Orthorhombic Ir8Cu2Al5Ga from first principles

Ir8Cu2Al5Ga was derived from Ir4CuGa3 (I4/mmm) by replacing 83.3% of the Ga by Al in an ordered pattern.

Method
Our DFT code relaxed the cell in r2SCAN, with our DFT code's soft PAW datasets, plane waves to 500 eV, Gaussian smearing of 0.1 eV. A copy was also relaxed with the hybrid HSE06 (our DFT code), PBEsol (our DFT code) and the machine-learned potential PET-OMAD-S.

Computing times, on virtual CPUs of a shared AMD EPYC server
Method | k-points | One run
r2SCAN (our DFT code) | 5×6×6 | 2.9 min on 1 CPU
r2SCAN (VASP) | 5×6×6 | not given
PBEsol (our DFT code) | 5×6×6 | 1.7 min on 1 CPU
r2SCAN+SOC (our DFT code) | 5×6×6 | 2.9 min on 4 CPUs
HISS (our DFT code) | 5×6×6 | 2.4 min on 8 CPUs
HSE06 (our DFT code) | 5×6×6 | 2.2 min on 8 CPUs
PET-OMAD-S | n/a | under 1 s on 1 CPU
One run is the wall time to compute the 16-atom cell from scratch, at fixed geometry with those k-points, plus any analysis of its bands, orbitals and charges, which differs between methods.

HSE06 tends to make a metal's bands too wide and its moments too large, so a GGA is often nearer to measurement. The density of states is a broadened average over interpolated bands, and can be 20% or more from the value at the Fermi level itself. The k-mesh alone can make changes of about 3% in the density of states, so its trend here is hardly resolved.

Structure
Orthorhombic, Amm2 (No. 38), with a = 5.971 Å, b = 5.970 Å, c = 11.949 Å
Cu 2a (0, 0, 0.9991), 2b (1/2, 0, 0.5006)
Al 2a (0, 0, 0.5006), 2b (1/2, 0, 0.9996), 2a (0, 0, 0.7535), 2b (1/2, 0, 0.2532), 2b (1/2, 0, 0.7468)
Ga 2a (0, 0, 0.2465)
Ir 8f (0.251, 0.250, 0.3746), 8f (0.250, 0.250, 0.1254)

Properties
Property | r2SCAN | HSE06 | PBEsol | PET-OMAD-S
Formation energy (eV/atom) | −0.697 | −0.803 | −0.612 | −0.597
Volume per atom (Å³) | 13.31 | 13.24 | 13.23 | 13.22
Bulk modulus (GPa) | n/a | n/a | n/a | 228
Density of states within 0.4 eV of E_F (states/eV per atom) | 0.36 | 0.23 | 0.40 | n/a

It has no band gap in r2SCAN, and the states at the Fermi level are mainly Ir d. It has none in HISS or HSE06 either.

Stability
At 0 K, PET-OMAD-S finds no imaginary vibration at the zone centre.